Pb3HfZrSnO9 (P3m1)

Pb3HfZrSnO9 was modelled from Pb3Zr2TiO9 (P3m1) by replacing 50% of the Zr by Hf in an ordered pattern, then replacing Ti by Sn.

Method
PBEsol: plane-wave DFT (VASP), gave the structure
MACE-MPA-0: machine-learned potential, relaxed for itself
r2SCAN+rVV10: meta-GGA DFT (VASP), at the PBEsol geometry

Computing times, on virtual CPUs of a shared server
Method | k-points | One run
PBEsol (VASP) | 7×7×5 | 2.4 min on 4 CPUs
r2SCAN+rVV10 (VASP) | 7×7×5 | 6.5 min on 6 CPUs
MACE-MPA-0 | n/a | under 1 s on 1 CPU
One run is the wall time to compute the 15-atom cell from scratch, at fixed geometry with those k-points, plus any analysis of its bands, orbitals and charges, which differs between methods.

Spin-orbit coupling is left out of the properties listed below, though the crystal holds Pb.

Structure
data_Pb3HfZrSnO9
_symmetry_space_group_name_H-M 'P3m1'
_symmetry_Int_Tables_number 156
_cell_length_a 5.817
_cell_length_b 5.817
_cell_length_c 7.234
_cell_angle_alpha 90
_cell_angle_beta 90
_cell_angle_gamma 120
loop_
_atom_site_label
_atom_site_fract_x
_atom_site_fract_y
_atom_site_fract_z
O1 0.5077 0.0154 0.4867
O2 0.3201 0.1601 0.8201
O3 0.1752 0.3504 0.1557
Sn1 0.3333 0.6667 0.3452
Hf1 0.6667 0.3333 0.6799
Zr1 0 0 0.016
Pb1 0.3333 0.6667 0.8936
Pb2 0.6667 0.3333 0.2317
Pb3 0 0 0.5618

Stability
At 0 K, MACE-MPA-0 finds no imaginary vibration in a supercell of 60 atoms.

Properties
Band gap (eV): PBEsol gives 2.98, r2SCAN+rVV10 gives 3.48
Formation energy (eV/atom): PBEsol gives −2.252, MACE-MPA-0 gives −2.293
Volume per atom (Å³): PBEsol gives 14.14, MACE-MPA-0 gives 14.77
Bulk modulus (GPa): MACE-MPA-0 gives 124
Harmonic-mean electron mass (m_e): PBEsol gives 0.353
Harmonic-mean hole mass (m_e): PBEsol gives 0.91

In PBEsol the gap is direct; the valence edge is mainly O p and Pb s.